Relaxed structures: Mg4SSeTe2

In Mg4SSeTe2, one S atom in 4 was replaced by N, Br or I. All runs used one cell of 32 atoms, in which the atoms and the lattice relaxed.

N substituting for S in Mg4SSeTe2 (Amm2), 1 in 4, relaxed in PBEsol (VASP):
32
Lattice="-8.609 0 0 4.3045 8.3307 6.0991 4.3045 8.354 -6.1321" pbc="T T T"
Te -2.285 8.345 -6.05
Te 2.285 8.345 -6.05
Mg 0 8.274 -4.588
Mg -4.304 7.963 -4.029
N -4.304 6.171 -3.052
S 4.304 10.457 -3.106
Te 0 10.535 -3.014
Te 0 6.161 -2.85
Mg -2.669 6.103 -1.861
Mg 2.669 6.103 -1.861
Mg -6.245 2.19 -1.562
Mg -2.364 2.19 -1.562
Mg -2.365 10.586 -1.585
Mg 2.365 10.586 -1.585
Mg 2.361 14.485 -1.589
Mg 6.248 14.485 -1.589
Se -2.138 4.245 -0.068
Se 2.138 4.245 -0.068
Te -2.089 8.27 -0.118
Te 2.089 8.27 -0.118
Se -2.081 12.545 0.052
Se 2.081 12.545 0.052
Mg -4.304 4.169 1.234
Mg 4.304 12.588 1.263
Mg 4.304 8.343 1.435
Mg 0 4.129 1.495
Mg 0 8.367 1.751
Mg 0 12.889 1.793
S 0 6.173 3.013
S 0 10.543 3.017
Te -4.304 6.181 3.115
Te 4.304 10.521 3.097

Br substituting for S in Mg4SSeTe2 (Amm2), 1 in 4, relaxed in PBEsol (VASP):
32
Lattice="-8.7099 0 0 4.3549 8.7985 6.1154 4.3549 8.7984 -6.1153" pbc="T T T"
Mg 0 8.833 -4.556
Mg 4.355 9.105 -4.431
Br -4.355 6.472 -3.074
Te 0 6.511 -3.093
S 4.355 11.171 -3.059
Te 0 11.089 -3.031
Mg -6.35 2.341 -1.582
Mg -2.36 2.341 -1.582
Mg -2.36 11.122 -1.589
Mg 2.36 11.122 -1.589
Mg 2.356 15.257 -1.585
Mg 6.354 15.257 -1.585
Mg -2.171 6.475 -1.411
Mg 2.171 6.475 -1.411
Se -2.136 4.369 0.031
Se 2.136 4.369 0.031
Te -2.107 8.835 0.014
Te 2.107 8.835 0.014
Se -2.172 13.183 -0.034
Se 2.172 13.183 -0.034
Mg -4.355 4.406 1.334
Mg 4.355 13.145 1.317
Mg 0 12.891 1.396
Mg 0 4.446 1.62
Mg -4.355 8.792 1.582
Mg 0 8.777 1.911
Te -4.355 6.512 3.082
S 0 6.52 3.059
S 0 11.042 3.056
Te 4.355 11.073 3.093
Te -2.205 8.801 6.055
Te 2.205 8.801 6.055

I substituting for S in Mg4SSeTe2 (Amm2), 1 in 4, spin-polarized, relaxed in PBEsol (VASP):
32
Lattice="-8.7374 0 0 4.3687 8.8104 6.1511 4.3687 8.8104 -6.151" pbc="T T T"
Mg 0 8.851 -4.582
Mg 4.369 9.245 -4.591
I -4.369 6.529 -3.134
Te 0 6.52 -3.115
S 4.369 11.194 -3.082
Te 0 11.097 -3.036
Mg -6.36 2.349 -1.597
Mg -2.377 2.349 -1.597
Mg -2.375 11.134 -1.605
Mg 2.375 11.134 -1.605
Mg 2.372 15.269 -1.597
Mg 6.365 15.269 -1.597
Mg -2.071 6.489 -1.313
Mg 2.071 6.489 -1.313
Te -2.115 8.876 0.046
Te 2.115 8.876 0.046
Se -2.193 13.189 -0.047
Se 2.193 13.189 -0.047
Se -2.14 4.348 0.057
Se 2.14 4.348 0.057
Mg 0 12.777 1.298
Mg 4.369 13.154 1.322
Mg -4.369 4.404 1.353
Mg 0 4.457 1.635
Mg -4.369 8.803 1.615
Mg 0 8.782 1.923
Te -4.369 6.513 3.111
S 0 6.531 3.071
S 0 11.039 3.068
Te 4.369 11.096 3.124
Te -2.185 8.817 6.067
Te 2.185 8.817 6.067
